Relaxed structures: Co2Pd9Au

In Co2Pd9Au, one Co atom in 8 was replaced by Mn, Fe or Ni. All runs used one cell of 48 atoms, in which the atoms and the lattice relaxed.

Co2Pd9Au (P4/mmm), spin-polarized, relaxed in PBEsol:
{"group": "P4/mmm", "cell": {"a": 3.84, "c": 11.565}, "sites": [["Au", "1a", 0, 0, 0], ["Co", "2g", 0, 0, 0.3344], ["Pd", "1c", 0.5, 0.5, 0], ["Pd", "2e", 0, 0.5, 0.5], ["Pd", "2h", 0.5, 0.5, 0.3388], ["Pd", "4i", 0, 0.5, 0.177]]}

Mn substituting for Co in Co2Pd9Au (P4/mmm), 1 in 8, spin-polarized, relaxed in PBEsol:
{"group": "I4mm", "cell": {"a": 7.693, "c": 23.132}, "sites": [["Au", "2a", 0, 0, 0.0004], ["Au", "2a", 0, 0, 0.4999], ["Au", "4b", 0, 0.5, 0.4994], ["Co", "2a", 0, 0, 0.3324], ["Co", "2a", 0, 0, 0.6674], ["Co", "2a", 0, 0, 0.8329], ["Co", "4b", 0, 0.5, 0.1671], ["Co", "4b", 0, 0.5, 0.3333], ["Mn", "2a", 0, 0, 0.1678], ["Pd", "8c", 0.2481, 0.2481, 0.6693], ["Pd", "8c", 0.2498, 0.2498, 0.8308], ["Pd", "8c", 0.25, 0.25, 0.4999], ["Pd", "8d", 0, 0.2496, 0.9116], ["Pd", "8d", 0, 0.2497, 0.7503], ["Pd", "8d", 0, 0.2499, 0.4114], ["Pd", "8d", 0, 0.25, 0.5881], ["Pd", "8d", 0, 0.2517, 0.0881], ["Pd", "8d", 0, 0.2519, 0.2504]]}

Fe substituting for Co in Co2Pd9Au (P4/mmm), 1 in 8, spin-polarized, relaxed in PBEsol:
{"group": "I4mm", "cell": {"a": 7.687, "c": 23.127}, "sites": [["Au", "2a", 0, 0, 0.0001], ["Au", "2a", 0, 0, 0.5], ["Au", "4b", 0, 0.5, 0.4997], ["Co", "2a", 0, 0, 0.3328], ["Co", "2a", 0, 0, 0.6672], ["Co", "2a", 0, 0, 0.8327], ["Co", "4b", 0, 0.5, 0.1673], ["Co", "4b", 0, 0.5, 0.3332], ["Fe", "2a", 0, 0, 0.167], ["Pd", "8c", 0.2497, 0.2497, 0.6694], ["Pd", "8c", 0.25, 0.25, 0], ["Pd", "8c", 0.25, 0.25, 0.8306], ["Pd", "8d", 0, 0.2498, 0.9115], ["Pd", "8d", 0, 0.2499, 0.7501], ["Pd", "8d", 0, 0.25, 0.4115], ["Pd", "8d", 0, 0.25, 0.5884], ["Pd", "8d", 0, 0.2503, 0.25], ["Pd", "8d", 0, 0.2505, 0.0884]]}

Ni substituting for Co in Co2Pd9Au (P4/mmm), 1 in 8, spin-polarized, relaxed in PBEsol:
{"group": "I4mm", "cell": {"a": 7.682, "c": 23.106}, "sites": [["Au", "2a", 0, 0, 0.0001], ["Au", "2a", 0, 0, 0.5], ["Au", "4b", 0, 0.5, 0], ["Co", "2a", 0, 0, 0.3325], ["Co", "2a", 0, 0, 0.6673], ["Co", "2a", 0, 0, 0.833], ["Co", "4b", 0, 0.5, 0.167], ["Co", "4b", 0, 0.5, 0.3321], ["Ni", "2a", 0, 0, 0.1686], ["Pd", "8c", 0.249, 0.249, 0.6694], ["Pd", "8c", 0.2499, 0.2499, 0.3306], ["Pd", "8c", 0.25, 0.25, 0.9999], ["Pd", "8d", 0, 0.2498, 0.7501], ["Pd", "8d", 0, 0.2499, 0.4115], ["Pd", "8d", 0, 0.25, 0.0886], ["Pd", "8d", 0, 0.2502, 0.9115], ["Pd", "8d", 0, 0.2502, 0.5883], ["Pd", "8d", 0, 0.2507, 0.2499]]}
